Relaxed structures: GeSi3O8

In GeSi3O8, every Ge atom was replaced by Sn or Hf. Each began in the structure of GeSi3O8, and the atoms and the lattice relaxed within its symmetry.

GeSi3O8 (R3m), unstable to distortion according to a learned potential, relaxed in PBEsol (GPAW) (doubtful):
{"group": "R3m", "cell": {"a": 5.373, "c": 26.418}, "sites": [["Ge", "3a", 0, 0, 0.2509], ["O", "3a", 0, 0, 0.3164], ["O", "3a", 0, 0, 0.8111], ["O", "9b", 0.0101, 0.505, 0.5602], ["O", "9b", 0.1667, 0.3334, 0.397], ["Si", "3a", 0, 0, 0.3777], ["Si", "3a", 0, 0, 0.7498], ["Si", "3a", 0, 0, 0.8723]]}

SnSi3O8 (R3m), unstable to distortion according to a learned potential, relaxed in PBEsol (GPAW):
{"group": "R3m", "cell": {"a": 5.459, "c": 27.513}, "sites": [["O", "3a", 0, 0, 0.1906], ["O", "3a", 0, 0, 0.6773], ["O", "9b", 0.0006, 0.5003, 0.9342], ["O", "9b", 0.1751, 0.3502, 0.778], ["Si", "3a", 0, 0, 0.1316], ["Si", "3a", 0, 0, 0.2493], ["Si", "3a", 0, 0, 0.6182], ["Sn", "3a", 0, 0, 0.7462]]}

HfSi3O8 (R3m), unstable to distortion according to a learned potential, relaxed in PBEsol (GPAW):
{"group": "R3m", "cell": {"a": 5.469, "c": 27.958}, "sites": [["Hf", "3a", 0, 0, 0.2536], ["O", "3a", 0, 0, 0.3239], ["O", "3a", 0, 0, 0.8086], ["O", "9b", 0.0197, 0.5099, 0.5551], ["O", "9b", 0.1668, 0.3337, 0.3998], ["Si", "3a", 0, 0, 0.3821], ["Si", "3a", 0, 0, 0.7506], ["Si", "3a", 0, 0, 0.8664]]}

HfSi3O8 (R3m), held on the lattice of GeSi3O8, relaxed in PBEsol (GPAW) (doubtful):
{"group": "R3m", "cell": {"a": 5.373, "c": 26.418}, "sites": [["Hf", "3a", 0, 0, 0.2536], ["O", "3a", 0, 0, 0.3246], ["O", "3a", 0, 0, 0.8081], ["O", "9b", 0.019, 0.5095, 0.5548], ["O", "9b", 0.1669, 0.3338, 0.3997], ["Si", "3a", 0, 0, 0.3842], ["Si", "3a", 0, 0, 0.7488], ["Si", "3a", 0, 0, 0.8671]]}
